Relaxed structures: Li2PdIn

Films of Li2PdIn with (110) faces were cut to different thicknesses. Each has the bulk's composition, and bare surfaces. The in-plane lattice was held at the bulk's, and all atoms relaxed.

The (110) surface of Li2PdIn (F-43m), 4.5 Å film, relaxed in PBEsol (Quantum ESPRESSO):
8
Lattice="6.3048 0 0 0 4.4582 0 0 0 15.2309" pbc="T T F"
Li 1.768 0 6.162
In 4.543 0 6.337
Li 6.156 2.229 6.502
Pd 3.295 2.229 7.062
Pd 0.143 0 8.169
Li 3.003 0 8.729
In 1.391 2.229 8.894
Li 4.92 2.229 9.069

The (110) surface of Li2PdIn (F-43m), 6.7 Å film, relaxed in PBEsol (Quantum ESPRESSO):
12
Lattice="6.3048 0 0 0 4.4582 0 0 0 17.4618" pbc="T T F"
Li 1.703 0 6.428
Li 6.256 2.229 6.436
In 4.664 0 6.527
Pd 3.228 2.229 6.752
Li 3.057 0 8.731
Pd 6.284 0 8.731
In 1.474 2.229 8.731
Li 4.768 2.229 8.731
Pd 3.228 2.229 10.71
In 4.664 0 10.935
Li 1.703 0 11.034
Li 6.256 2.229 11.026

The (110) surface of Li2PdIn (F-43m), 8.9 Å film, relaxed in PBEsol (Quantum ESPRESSO):
16
Lattice="6.3048 0 0 0 4.4582 0 0 0 19.6928" pbc="T T F"
Li 1.701 0 6.383
In 4.651 0 6.367
Li 6.245 2.229 6.553
Pd 3.254 2.229 6.761
Pd 6.28 0 8.579
Li 3.137 0 8.677
In 1.55 2.229 8.801
Li 4.706 2.229 8.858
Li 1.554 0 10.835
In 4.702 0 10.892
Li 6.29 2.229 11.015
Pd 3.127 2.229 11.114
Pd 0.101 0 12.932
Li 3.093 0 13.14
In 1.499 2.229 13.326
Li 4.854 2.229 13.31
